Relaxed structures: ZrSnSSe3

Sheets with different numbers of layers were taken from layered ZrSnSSe3, stacked as in the bulk. Each sheet stands free in vacuum, and its atoms and in-plane lattice relaxed.

ZrSnSSe3 (Pm), relaxed in HSE06+D3 (VASP):
{"group": "Pm", "cell": {"a": 9.017, "b": 3.749, "c": 9.176, "beta": 92.19}, "sites": [["S", "1a", 0.442, 0, 0.7813], ["S", "1b", 0.206, 0.5, 0.0305], ["Se", "1a", 0.0388, 0, 0.7176], ["Se", "1a", 0.5393, 0, 0.207], ["Se", "1a", 0.956, 0, 0.2961], ["Se", "1b", 0.2938, 0.5, 0.4589], ["Se", "1b", 0.7089, 0.5, 0.5403], ["Se", "1b", 0.8039, 0.5, 0.9602], ["Sn", "1a", 0.502, 0, 0.5063], ["Sn", "1b", 0.2474, 0.5, 0.7466], ["Zr", "1a", 0.0161, 0, 0.017], ["Zr", "1b", 0.7458, 0.5, 0.2383]]}

ZrSnSSe3 (Pm), relaxed in rev-vdW-DF2 (VASP):
{"group": "Pm", "cell": {"a": 8.89, "b": 3.773, "c": 9.076, "beta": 94.48}, "sites": [["S", "1a", 0.4512, 0, 0.7903], ["S", "1b", 0.2079, 0.5, 0.0391], ["Se", "1a", 0.0309, 0, 0.7139], ["Se", "1a", 0.5332, 0, 0.1982], ["Se", "1a", 0.9597, 0, 0.301], ["Se", "1b", 0.288, 0.5, 0.4524], ["Se", "1b", 0.7207, 0.5, 0.5432], ["Se", "1b", 0.7969, 0.5, 0.9528], ["Sn", "1a", 0.5048, 0, 0.5075], ["Sn", "1b", 0.2482, 0.5, 0.7481], ["Zr", "1a", 0.015, 0, 0.0196], ["Zr", "1b", 0.7436, 0.5, 0.2339]]}

ZrSnSSe3 (Pm), relaxed in r2SCAN+D3(BJ) (VASP):
{"group": "Pm", "cell": {"a": 8.931, "b": 3.763, "c": 9.083, "beta": 93.7}, "sites": [["S", "1a", 0.4475, 0, 0.7862], ["S", "1b", 0.2077, 0.5, 0.0341], ["Se", "1a", 0.0366, 0, 0.7135], ["Se", "1a", 0.5355, 0, 0.2036], ["Se", "1a", 0.9585, 0, 0.2979], ["Se", "1b", 0.2905, 0.5, 0.456], ["Se", "1b", 0.7132, 0.5, 0.5435], ["Se", "1b", 0.7993, 0.5, 0.9565], ["Sn", "1a", 0.5026, 0, 0.5067], ["Sn", "1b", 0.2488, 0.5, 0.7482], ["Zr", "1a", 0.015, 0, 0.0163], ["Zr", "1b", 0.7448, 0.5, 0.2375]]}

A sheet of ZrSnSSe3 (Pm), 1 layer, relaxed in HSE06+D3 (VASP):
12
Lattice="13.1097 0 0 0 3.7531 0 0 0 16.2453" pbc="T T F"
Se 8.781 0 6.543
Se 5.502 1.877 6.525
Se 2.096 0 6.588
Se 12.121 1.877 6.699
Sn 3.29 1.877 8.047
Zr 9.884 1.877 8.067
Sn 6.522 0 8.153
Zr 13.108 0 8.407
S 4.308 0 9.497
S 1.154 1.877 9.653
Se 7.606 1.877 9.693
Se 10.842 0 9.766

A sheet of ZrSnSSe3 (Pm), 1 layer, relaxed in rev-vdW-DF2 (VASP):
12
Lattice="13.155 0 0 0 3.7751 0 0 0 16.2453" pbc="T T F"
Se 8.831 0 6.49
Se 5.525 1.888 6.485
Se 2.051 0 6.586
Se 12.203 1.888 6.7
Sn 3.297 1.888 8.042
Zr 9.936 1.888 8.008
Sn 6.554 0 8.157
Zr 13.133 0 8.47
S 4.324 0 9.533
S 1.134 1.888 9.7
Se 7.682 1.888 9.703
Se 10.836 0 9.761

A sheet of ZrSnSSe3 (Pm), 1 layer, relaxed in r2SCAN+D3(BJ) (VASP):
12
Lattice="13.1347 0 0 0 3.7717 0 0 0 16.2453" pbc="T T F"
Se 8.797 0 6.545
Se 5.512 1.886 6.518
Se 2.101 0 6.576
Se 12.139 1.886 6.693
Sn 3.293 1.886 8.049
Zr 9.9 1.886 8.067
Sn 6.534 0 8.157
Zr -0.001 0 8.401
S 4.316 0 9.51
S 1.156 1.886 9.649
Se 7.624 1.886 9.704
Se 10.87 0 9.766

A sheet of ZrSnSSe3 (Pm), 2 layers, relaxed in HSE06+D3 (VASP):
24
Lattice="13.1067 0 0 0 3.7522 0 0 0 22.3407" pbc="T T F"
Se 8.754 0 6.402
Se 5.484 1.876 6.423
Se 2.106 0 6.469
Se 12.107 1.876 6.542
Zr 9.87 1.876 7.915
Sn 6.51 0 8.042
Sn 3.275 1.876 7.952
Zr 13.091 0 8.248
S 4.297 0 9.4
S 1.125 1.876 9.514
Se 10.83 0 9.607
Se 7.609 1.876 9.567
Se 2.097 0 12.768
Se 8.545 0 12.814
Se 11.937 1.876 12.777
Se 5.437 1.876 12.898
Zr 3.208 1.876 14.277
Sn 9.718 1.876 14.293
Sn 12.957 0 14.4
Zr 6.426 0 14.6
S 10.737 0 15.741
Se 0.944 1.876 15.93
S 7.575 1.876 15.862
Se 4.174 0 15.975

A sheet of ZrSnSSe3 (Pm), 2 layers, relaxed in rev-vdW-DF2 (VASP):
24
Lattice="13.167 0 0 0 3.7775 0 0 0 22.3407" pbc="T T F"
Se 8.807 0 6.472
Se 5.514 1.889 6.526
Se 2.092 0 6.579
Se 12.191 1.889 6.629
Zr 9.934 1.889 7.971
Sn 3.286 1.889 8.087
Sn 6.55 0 8.184
Zr 13.131 0 8.382
S 4.317 0 9.585
Se 10.856 0 9.709
S 1.084 1.889 9.658
Se 7.706 1.889 9.713
Se 2.131 0 12.612
Se 12.004 1.889 12.63
Se 8.545 0 12.677
Se 5.478 1.889 12.759
Zr 3.236 1.889 14.12
Sn 9.757 1.889 14.175
Sn 13.024 0 14.304
Zr 6.43 0 14.512
S 10.779 0 15.666
Se 0.997 1.889 15.841
S 7.576 1.889 15.765
Se 4.166 0 15.859

A sheet of ZrSnSSe3 (Pm), 2 layers, relaxed in r2SCAN+D3(BJ) (VASP):
24
Lattice="13.1333 0 0 0 3.7704 0 0 0 22.3407" pbc="T T F"
Se 2.116 0 6.545
Se 8.765 0 6.475
Se 5.486 1.885 6.501
Se 12.129 1.885 6.61
Sn 3.276 1.885 8.047
Zr 9.887 1.885 7.983
Sn 6.521 0 8.124
Zr 13.116 0 8.318
S 4.307 0 9.507
S 1.116 1.885 9.595
Se 10.854 0 9.676
Se 7.63 1.885 9.655
Se 2.102 0 12.689
Se 8.572 0 12.723
Se 11.966 1.885 12.699
Se 5.441 1.885 12.802
Zr 3.214 1.885 14.195
Sn 9.738 1.885 14.224
Sn 12.986 0 14.333
Zr 6.439 0 14.503
S 10.76 0 15.682
S 7.586 1.885 15.773
Se 4.193 0 15.891
Se 0.956 1.885 15.867
